Relaxed structures: ZrSiC2

Biaxial strain was applied to ZrSiC2 in the (10-10) plane. Positive strain is tensile. Indices refer to the conventional cell of the ordered crystal (P63mc). The atoms and the rest of the lattice relaxed, so that the only stress is the imposed one.

ZrSiC2 (P63mc), -1% biaxial strain in the (10-10) plane, relaxed in PBEsol (VASP):
{"group": "Cmc2_1", "cell": {"a": 3.323, "b": 5.862, "c": 10.717}, "sites": [["C", "4a", 0, 0.0005, 0.0176], ["C", "4a", 0, 0.3299, 0.7357], ["Si", "4a", 0, 0.3326, 0.5634], ["Zr", "4a", 0, 0.0008, 0.3072]]}

ZrSiC2 (P63mc), -2% biaxial strain in the (10-10) plane, relaxed in PBEsol (VASP):
{"group": "Cmc2_1", "cell": {"a": 3.289, "b": 5.913, "c": 10.609}, "sites": [["C", "4a", 0, 0.0018, 0.0182], ["C", "4a", 0, 0.3256, 0.7362], ["Si", "4a", 0, 0.3311, 0.563], ["Zr", "4a", 0, 0.0024, 0.3066]]}

ZrSiC2 (P63mc), -3% biaxial strain in the (10-10) plane, relaxed in PBEsol (VASP):
{"group": "Cmc2_1", "cell": {"a": 3.256, "b": 5.966, "c": 10.501}, "sites": [["C", "4a", 0, 0.0027, 0.0187], ["C", "4a", 0, 0.3215, 0.7368], ["Si", "4a", 0, 0.33, 0.5626], ["Zr", "4a", 0, 0.004, 0.3059]]}

ZrSiC2 (P63mc), -3% biaxial strain in the (10-10) plane, other dimensions held, relaxed in PBEsol (VASP):
{"group": "Cmc2_1", "cell": {"a": 3.256, "b": 5.814, "c": 10.501}, "sites": [["C", "4a", 0, 0.0012, 0.0188], ["C", "4a", 0, 0.3263, 0.7356], ["Si", "4a", 0, 0.331, 0.5622], ["Zr", "4a", 0, 0.0024, 0.3074]]}
